Computed properties of Mo2RuCu (Fm-3m)

This crystal was modelled from Ti2RuCu (Fm-3m) by replacing Ti by Mo.

How was it computed?
We optimised the atoms and lattice with plane-wave r2SCAN, keeping the symmetry. For comparison we relaxed it with the hybrid HSE06.

Computing times, on virtual CPUs of a shared Intel Xeon server
Method | k-points | One run
r2SCAN | 10×10×10 | 31 s on 1 CPU
r2SCAN+rVV10 | 10×10×10 | 18 s on 1 CPU
HSE06 | 8×8×8 | 38 s on 4 CPUs
One run is the wall time to compute the 4-atom cell from scratch, at fixed geometry with those k-points, plus any analysis of its bands, orbitals and charges, which differs between methods.

A machine-learned potential finds that this structure, once disturbed, distorts and gains at least 304 meV per atom. The plasma energy is the unscreened one, from the bands' slopes on the Fermi surface, which was sampled on a fine grid of its own, and not on the k-mesh. It is not the plasmon's energy, which is shifted by transitions between bands. Among metals that have been measured, Drude fits to optical data mostly come within 10% of such values for simple and noble metals. They are up to about 40% lower for transition metals and their compounds, and lower still for strongly correlated ones. The product ρλ of resistivity and mean free path follows from the Fermi surface alone, which was sampled on a fine grid of its own, and not on the k-mesh. It assumes one mean free path λ for all electrons, and gives neither ρ nor λ by itself. The smaller it is, the less resistivity a thin film's or wire's surfaces add. As a guide to real films it is rough: among metals that have been measured, fits to resistivity against thickness match it for some, and are larger for most, at times tenfold. HSE06 tends to make a metal's bands too wide and its moments too large, so a GGA is often nearer to measurement.

What does the calculation predict?
Property | Method and value
Formation energy (eV/atom) | r2SCAN gives 0.451, HSE06 gives 0.534
Volume per atom (Å³) | r2SCAN gives 14.31, HSE06 gives 14.16
Drude plasma energy (mean over directions), in eV | r2SCAN gives 5.61
Resistivity times mean free path, ρλ (mean over directions), in 10⁻¹⁶ Ω m² | r2SCAN gives 6.48

It has no band gap in r2SCAN, and the states at the Fermi level are mainly Mo d and Ru d. It has none in HSE06 either.

What is known of its stability?
At 0 K, r2SCAN finds it unstable, with imaginary vibration at the zone centre (down to 128i cm⁻¹). In r2SCAN it is unstable against its elements.

Where are the atoms?
The crystal is cubic (Fm-3m). Its primitive cell in JSON:
{"lattice_angstrom": [[0.0, 3.0586, 3.0586], [3.0586, 0.0, 3.0586], [3.0586, 3.0586, 0.0]], "species": ["Mo", "Mo", "Cu", "Ru"], "fractional": [[0.25, 0.25, 0.25], [0.75, 0.75, 0.75], [0.5, 0.5, 0.5], [0.0, 0.0, 0.0]]}